Relaxed structures: Sc3AlN2

In Sc3AlN2, one N atom in 16 was replaced by B, O or As. All runs used one cell of 48 atoms, in which the atoms and the lattice relaxed.

B substituting for N in Sc3AlN2 (P63/mmc), 1 in 16, relaxed in r2SCAN:
{"group": "P3m1", "cell": {"a": 6.426, "c": 19.8}, "sites": [["Al", "1b", "1/3", "2/3", 0.2489], ["Al", "1b", "1/3", "2/3", 0.7523], ["Al", "3d", 0.3302, 0.1651, 0.2492], ["Al", "3d", 0.3573, 0.1786, 0.7519], ["B", "1a", 0, 0, 0.5695], ["N", "1a", 0, 0, 0.9328], ["N", "1c", "2/3", "1/3", 0.0681], ["N", "1c", "2/3", "1/3", 0.4296], ["N", "3d", 0.001, 0.5005, 0.9338], ["N", "3d", 0.0014, 0.5007, 0.5662], ["N", "3d", 0.1666, 0.3332, 0.068], ["N", "3d", 0.1682, 0.3363, 0.4293], ["Sc", "1a", 0, 0, 0.127], ["Sc", "1a", 0, 0, 0.3728], ["Sc", "1b", "1/3", "2/3", 0.0006], ["Sc", "1b", "1/3", "2/3", 0.4998], ["Sc", "1c", "2/3", "1/3", 0.6241], ["Sc", "1c", "2/3", "1/3", 0.8759], ["Sc", "3d", 0.0001, 0.5, 0.1272], ["Sc", "3d", 0.0009, 0.5004, 0.3714], ["Sc", "3d", 0.167, 0.334, 0.8738], ["Sc", "3d", 0.1717, 0.3434, 0.6288], ["Sc", "3d", 0.3329, 0.1664, 0.0008], ["Sc", "3d", 0.3367, 0.1683, 0.499]]}

B substituting for N in Sc3AlN2 (P63/mmc), 1 in 16, relaxed in PBEsol:
{"group": "P3m1", "cell": {"a": 6.371, "c": 19.73}, "sites": [["Al", "1b", "1/3", "2/3", 0.2488], ["Al", "1b", "1/3", "2/3", 0.7524], ["Al", "3d", 0.3312, 0.1656, 0.2492], ["Al", "3d", 0.3476, 0.1738, 0.7519], ["B", "1a", 0, 0, 0.5694], ["N", "1a", 0, 0, 0.9331], ["N", "1c", "2/3", "1/3", 0.0682], ["N", "1c", "2/3", "1/3", 0.43], ["N", "3d", 0.0007, 0.5003, 0.9336], ["N", "3d", 0.0011, 0.5005, 0.5664], ["N", "3d", 0.1666, 0.3333, 0.0681], ["N", "3d", 0.1679, 0.3358, 0.4296], ["Sc", "1a", 0, 0, 0.1263], ["Sc", "1a", 0, 0, 0.3735], ["Sc", "1b", "1/3", "2/3", 0.0007], ["Sc", "1b", "1/3", "2/3", 0.4996], ["Sc", "1c", "2/3", "1/3", 0.6234], ["Sc", "1c", "2/3", "1/3", 0.8762], ["Sc", "3d", 0, 0.5, 0.1264], ["Sc", "3d", 0.0012, 0.5006, 0.3721], ["Sc", "3d", 0.1668, 0.3335, 0.8748], ["Sc", "3d", 0.1726, 0.3451, 0.6281], ["Sc", "3d", 0.333, 0.1665, 0.0008], ["Sc", "3d", 0.3383, 0.1691, 0.4985]]}

B substituting for N in Sc3AlN2 (P63/mmc), 1 in 16, relaxed in HSE06:
{"group": "P3m1", "cell": {"a": 6.421, "c": 19.742}, "sites": [["Al", "1b", "1/3", "2/3", 0.2488], ["Al", "1b", "1/3", "2/3", 0.7521], ["Al", "3d", 0.331, 0.1655, 0.2492], ["Al", "3d", 0.3552, 0.1776, 0.7519], ["B", "1a", 0, 0, 0.5688], ["N", "1a", 0, 0, 0.933], ["N", "1c", "2/3", "1/3", 0.0682], ["N", "1c", "2/3", "1/3", 0.4294], ["N", "3d", 0.0009, 0.5005, 0.9338], ["N", "3d", 0.0011, 0.5005, 0.5663], ["N", "3d", 0.1666, 0.3331, 0.0682], ["N", "3d", 0.1684, 0.3369, 0.429], ["Sc", "1a", 0, 0, 0.1272], ["Sc", "1a", 0, 0, 0.3727], ["Sc", "1b", "1/3", "2/3", 0.0007], ["Sc", "1b", "1/3", "2/3", 0.4999], ["Sc", "1c", "2/3", "1/3", 0.6245], ["Sc", "1c", "2/3", "1/3", 0.8756], ["Sc", "3d", 0.0001, 0.5, 0.1273], ["Sc", "3d", 0.0008, 0.5004, 0.3713], ["Sc", "3d", 0.1669, 0.3339, 0.8739], ["Sc", "3d", 0.1709, 0.3418, 0.6287], ["Sc", "3d", 0.333, 0.1665, 0.0009], ["Sc", "3d", 0.3362, 0.1681, 0.4993]]}

B substituting for N in Sc3AlN2 (P63/mmc), 1 in 16, relaxed in HISS:
{"group": "P3m1", "cell": {"a": 6.414, "c": 19.687}, "sites": [["Al", "1b", "1/3", "2/3", 0.2488], ["Al", "1b", "1/3", "2/3", 0.7522], ["Al", "3d", 0.3309, 0.1654, 0.2492], ["Al", "3d", 0.3517, 0.1759, 0.7519], ["B", "1a", 0, 0, 0.5689], ["N", "1a", 0, 0, 0.933], ["N", "1c", "2/3", "1/3", 0.068], ["N", "1c", "2/3", "1/3", 0.4294], ["N", "3d", 0.0007, 0.5004, 0.9339], ["N", "3d", 0.001, 0.5005, 0.5663], ["N", "3d", 0.1666, 0.3331, 0.0679], ["N", "3d", 0.1686, 0.3372, 0.429], ["Sc", "1a", 0, 0, 0.1272], ["Sc", "1a", 0, 0, 0.3728], ["Sc", "1b", "1/3", "2/3", 0.0003], ["Sc", "1b", "1/3", "2/3", 0.5004], ["Sc", "1c", "2/3", "1/3", 0.6253], ["Sc", "1c", "2/3", "1/3", 0.8749], ["Sc", "3d", 0.0001, 0.5, 0.1273], ["Sc", "3d", 0.0007, 0.5004, 0.3713], ["Sc", "3d", 0.1669, 0.3338, 0.8732], ["Sc", "3d", 0.1706, 0.3411, 0.6293], ["Sc", "3d", 0.333, 0.1665, 0.0005], ["Sc", "3d", 0.3356, 0.1678, 0.4999]]}

O substituting for N in Sc3AlN2 (P63/mmc), 1 in 16, relaxed in r2SCAN:
{"group": "P3m1", "cell": {"a": 6.393, "c": 19.652}, "sites": [["Al", "1b", "1/3", "2/3", 0.2502], ["Al", "1b", "1/3", "2/3", 0.7495], ["Al", "3d", 0.3286, 0.1643, 0.7494], ["Al", "3d", 0.3335, 0.1667, 0.2503], ["N", "1a", 0, 0, 0.9319], ["N", "1c", "2/3", "1/3", 0.0676], ["N", "1c", "2/3", "1/3", 0.4331], ["N", "3d", 0.1661, 0.3321, 0.4332], ["N", "3d", 0.1667, 0.3334, 0.0676], ["N", "3d", 0.5001, 0.0002, 0.568], ["N", "3d", 0.5001, 0.0002, 0.9317], ["O", "1a", 0, 0, 0.5675], ["Sc", "1a", 0, 0, 0.1273], ["Sc", "1a", 0, 0, 0.3731], ["Sc", "1b", "1/3", "2/3", 0.5003], ["Sc", "1b", "1/3", "2/3", 0.9998], ["Sc", "1c", "2/3", "1/3", 0.6281], ["Sc", "1c", "2/3", "1/3", 0.8719], ["Sc", "3d", 0.0007, 0.5004, 0.3728], ["Sc", "3d", 0.1666, 0.3331, 0.8723], ["Sc", "3d", 0.1686, 0.3371, 0.6282], ["Sc", "3d", 0.3334, 0.1667, 0.9997], ["Sc", "3d", 0.338, 0.169, 0.4995], ["Sc", "3d", 0.5, 0, 0.1273]]}

O substituting for N in Sc3AlN2 (P63/mmc), 1 in 16, relaxed in PBEsol:
{"group": "P3m1", "cell": {"a": 6.344, "c": 19.563}, "sites": [["Al", "1b", "1/3", "2/3", 0.2502], ["Al", "1b", "1/3", "2/3", 0.7495], ["Al", "3d", 0.33, 0.165, 0.7494], ["Al", "3d", 0.3335, 0.1668, 0.2502], ["N", "1a", 0, 0, 0.9318], ["N", "1c", "2/3", "1/3", 0.0676], ["N", "1c", "2/3", "1/3", 0.433], ["N", "3d", 0.1661, 0.3323, 0.4331], ["N", "3d", 0.1667, 0.3334, 0.0676], ["N", "3d", 0.5, 0.0001, 0.5681], ["N", "3d", 0.5001, 0.0002, 0.9316], ["O", "1a", 0, 0, 0.5678], ["Sc", "1a", 0, 0, 0.1266], ["Sc", "1a", 0, 0, 0.3738], ["Sc", "1b", "1/3", "2/3", 0.5004], ["Sc", "1b", "1/3", "2/3", 0.9997], ["Sc", "1c", "2/3", "1/3", 0.6275], ["Sc", "1c", "2/3", "1/3", 0.8725], ["Sc", "3d", 0, 0.5, 0.1266], ["Sc", "3d", 0.0006, 0.5003, 0.3736], ["Sc", "3d", 0.1666, 0.3332, 0.8728], ["Sc", "3d", 0.1684, 0.3368, 0.6276], ["Sc", "3d", 0.3334, 0.1667, 0.9997], ["Sc", "3d", 0.3377, 0.1688, 0.4997]]}

O substituting for N in Sc3AlN2 (P63/mmc), 1 in 16, relaxed in HSE06:
{"group": "P3m1", "cell": {"a": 6.386, "c": 19.59}, "sites": [["Al", "1b", "1/3", "2/3", 0.2503], ["Al", "1b", "1/3", "2/3", 0.7496], ["Al", "3d", 0.3295, 0.1648, 0.7493], ["Al", "3d", 0.3336, 0.1668, 0.2503], ["N", "1a", 0, 0, 0.9318], ["N", "1c", "2/3", "1/3", 0.0677], ["N", "1c", "2/3", "1/3", 0.433], ["N", "3d", 0.166, 0.332, 0.4331], ["N", "3d", 0.1667, 0.3334, 0.0677], ["N", "3d", 0.5, 0.0001, 0.5681], ["N", "3d", 0.5001, 0.0002, 0.9316], ["O", "1a", 0, 0, 0.5677], ["Sc", "1a", 0, 0, 0.1273], ["Sc", "1a", 0, 0, 0.373], ["Sc", "1b", "1/3", "2/3", 0.5003], ["Sc", "1b", "1/3", "2/3", 0.9998], ["Sc", "1c", "2/3", "1/3", 0.6281], ["Sc", "1c", "2/3", "1/3", 0.872], ["Sc", "3d", 0.0008, 0.5004, 0.3727], ["Sc", "3d", 0.1666, 0.3332, 0.8723], ["Sc", "3d", 0.1687, 0.3374, 0.6283], ["Sc", "3d", 0.3334, 0.1667, 0.9998], ["Sc", "3d", 0.3383, 0.1691, 0.4994], ["Sc", "3d", 0.5, 0, 0.1274]]}

O substituting for N in Sc3AlN2 (P63/mmc), 1 in 16, relaxed in HISS:
{"group": "P3m1", "cell": {"a": 6.376, "c": 19.544}, "sites": [["Al", "1b", "1/3", "2/3", 0.2502], ["Al", "1b", "1/3", "2/3", 0.7497], ["Al", "3d", 0.3292, 0.1646, 0.7493], ["Al", "3d", 0.3335, 0.1668, 0.2503], ["N", "1a", 0, 0, 0.9319], ["N", "1c", "2/3", "1/3", 0.0675], ["N", "1c", "2/3", "1/3", 0.4331], ["N", "3d", 0.166, 0.3319, 0.4333], ["N", "3d", 0.1667, 0.3334, 0.0675], ["N", "3d", 0.5001, 0.0001, 0.568], ["N", "3d", 0.5001, 0.0002, 0.9317], ["O", "1a", 0, 0, 0.5675], ["Sc", "1a", 0, 0, 0.1275], ["Sc", "1a", 0, 0, 0.3729], ["Sc", "1b", "1/3", "2/3", 0.5004], ["Sc", "1b", "1/3", "2/3", 0.9996], ["Sc", "1c", "2/3", "1/3", 0.6285], ["Sc", "1c", "2/3", "1/3", 0.8715], ["Sc", "3d", 0.0008, 0.5004, 0.3725], ["Sc", "3d", 0.1666, 0.3332, 0.8719], ["Sc", "3d", 0.1688, 0.3376, 0.6288], ["Sc", "3d", 0.3334, 0.1667, 0.9996], ["Sc", "3d", 0.3384, 0.1692, 0.4995], ["Sc", "3d", 0.5, 0, 0.1275]]}

As substituting for N in Sc3AlN2 (P63/mmc), 1 in 16, relaxed in r2SCAN:
{"group": "P3m1", "cell": {"a": 6.475, "c": 19.789}, "sites": [["Al", "1b", "1/3", "2/3", 0.2478], ["Al", "1b", "1/3", "2/3", 0.7569], ["Al", "3d", 0.3259, 0.163, 0.2485], ["Al", "3d", 0.3651, 0.1825, 0.7521], ["As", "1a", 0, 0, 0.5718], ["N", "1a", 0, 0, 0.9326], ["N", "1c", "2/3", "1/3", 0.0681], ["N", "1c", "2/3", "1/3", 0.4275], ["N", "3d", 0.0009, 0.5005, 0.9339], ["N", "3d", 0.0014, 0.5007, 0.5666], ["N", "3d", 0.1666, 0.3332, 0.0678], ["N", "3d", 0.1684, 0.3368, 0.4287], ["Sc", "1a", 0, 0, 0.1263], ["Sc", "1a", 0, 0, 0.3725], ["Sc", "1b", "1/3", "2/3", 0.0006], ["Sc", "1b", "1/3", "2/3", 0.4998], ["Sc", "1c", "2/3", "1/3", 0.6237], ["Sc", "1c", "2/3", "1/3", 0.8766], ["Sc", "3d", 0.0002, 0.5001, 0.1268], ["Sc", "3d", 0.0044, 0.5022, 0.3693], ["Sc", "3d", 0.167, 0.3341, 0.8743], ["Sc", "3d", 0.1836, 0.3671, 0.6348], ["Sc", "3d", 0.333, 0.1665, 0.0008], ["Sc", "3d", 0.3508, 0.1754, 0.4951]]}

As substituting for N in Sc3AlN2 (P63/mmc), 1 in 16, relaxed in PBEsol:
{"group": "P3m1", "cell": {"a": 6.422, "c": 19.704}, "sites": [["Al", "1b", "1/3", "2/3", 0.2478], ["Al", "1b", "1/3", "2/3", 0.757], ["Al", "3d", 0.3285, 0.1642, 0.2485], ["Al", "3d", 0.3563, 0.1782, 0.7521], ["As", "1a", 0, 0, 0.5715], ["N", "1a", 0, 0, 0.9329], ["N", "1c", "2/3", "1/3", 0.0681], ["N", "1c", "2/3", "1/3", 0.4273], ["N", "3d", 0.0007, 0.5004, 0.9337], ["N", "3d", 0.0015, 0.5008, 0.5668], ["N", "3d", 0.1666, 0.3333, 0.0679], ["N", "3d", 0.1683, 0.3366, 0.4288], ["Sc", "1a", 0, 0, 0.1257], ["Sc", "1a", 0, 0, 0.3731], ["Sc", "1b", "1/3", "2/3", 0.0007], ["Sc", "1b", "1/3", "2/3", 0.4995], ["Sc", "1c", "2/3", "1/3", 0.6234], ["Sc", "1c", "2/3", "1/3", 0.8768], ["Sc", "3d", 0.0001, 0.5001, 0.1261], ["Sc", "3d", 0.0043, 0.5022, 0.37], ["Sc", "3d", 0.1668, 0.3337, 0.8752], ["Sc", "3d", 0.1839, 0.3678, 0.6339], ["Sc", "3d", 0.3331, 0.1665, 0.0008], ["Sc", "3d", 0.3514, 0.1757, 0.495]]}

As substituting for N in Sc3AlN2 (P63/mmc), 1 in 16, relaxed in HSE06:
{"group": "P3m1", "cell": {"a": 6.467, "c": 19.74}, "sites": [["Al", "1b", "1/3", "2/3", 0.2478], ["Al", "1b", "1/3", "2/3", 0.7568], ["Al", "3d", 0.3292, 0.1646, 0.2485], ["Al", "3d", 0.3619, 0.1809, 0.7521], ["As", "1a", 0, 0, 0.5713], ["N", "1a", 0, 0, 0.9327], ["N", "1c", "2/3", "1/3", 0.0681], ["N", "1c", "2/3", "1/3", 0.4277], ["N", "3d", 0.0008, 0.5004, 0.9338], ["N", "3d", 0.0013, 0.5006, 0.5667], ["N", "3d", 0.1666, 0.3331, 0.0679], ["N", "3d", 0.1685, 0.337, 0.4285], ["Sc", "1a", 0, 0, 0.1265], ["Sc", "1a", 0, 0, 0.3725], ["Sc", "1b", "1/3", "2/3", 0.0006], ["Sc", "1b", "1/3", "2/3", 0.4999], ["Sc", "1c", "2/3", "1/3", 0.6241], ["Sc", "1c", "2/3", "1/3", 0.8763], ["Sc", "3d", 0.0001, 0.5, 0.1268], ["Sc", "3d", 0.0044, 0.5022, 0.3693], ["Sc", "3d", 0.167, 0.3339, 0.8744], ["Sc", "3d", 0.1832, 0.3663, 0.6346], ["Sc", "3d", 0.3331, 0.1665, 0.0008], ["Sc", "3d", 0.3511, 0.1756, 0.4951]]}

As substituting for N in Sc3AlN2 (P63/mmc), 1 in 16, relaxed in HISS:
{"group": "P3m1", "cell": {"a": 6.458, "c": 19.693}, "sites": [["Al", "1b", "1/3", "2/3", 0.2478], ["Al", "1b", "1/3", "2/3", 0.7567], ["Al", "3d", 0.3284, 0.1642, 0.2485], ["Al", "3d", 0.3638, 0.1819, 0.7521], ["As", "1a", 0, 0, 0.5714], ["N", "1a", 0, 0, 0.9328], ["N", "1c", "2/3", "1/3", 0.0679], ["N", "1c", "2/3", "1/3", 0.4279], ["N", "3d", 0.0007, 0.5004, 0.934], ["N", "3d", 0.0011, 0.5005, 0.5666], ["N", "3d", 0.1666, 0.3331, 0.0678], ["N", "3d", 0.1686, 0.3371, 0.4286], ["Sc", "1a", 0, 0, 0.1267], ["Sc", "1a", 0, 0, 0.3723], ["Sc", "1b", "1/3", "2/3", 0.0005], ["Sc", "1b", "1/3", "2/3", 0.5001], ["Sc", "1c", "2/3", "1/3", 0.6243], ["Sc", "1c", "2/3", "1/3", 0.876], ["Sc", "3d", 0.0001, 0.5001, 0.127], ["Sc", "3d", 0.0045, 0.5023, 0.3691], ["Sc", "3d", 0.167, 0.334, 0.8739], ["Sc", "3d", 0.183, 0.366, 0.6349], ["Sc", "3d", 0.3331, 0.1665, 0.0007], ["Sc", "3d", 0.3509, 0.1755, 0.4953]]}
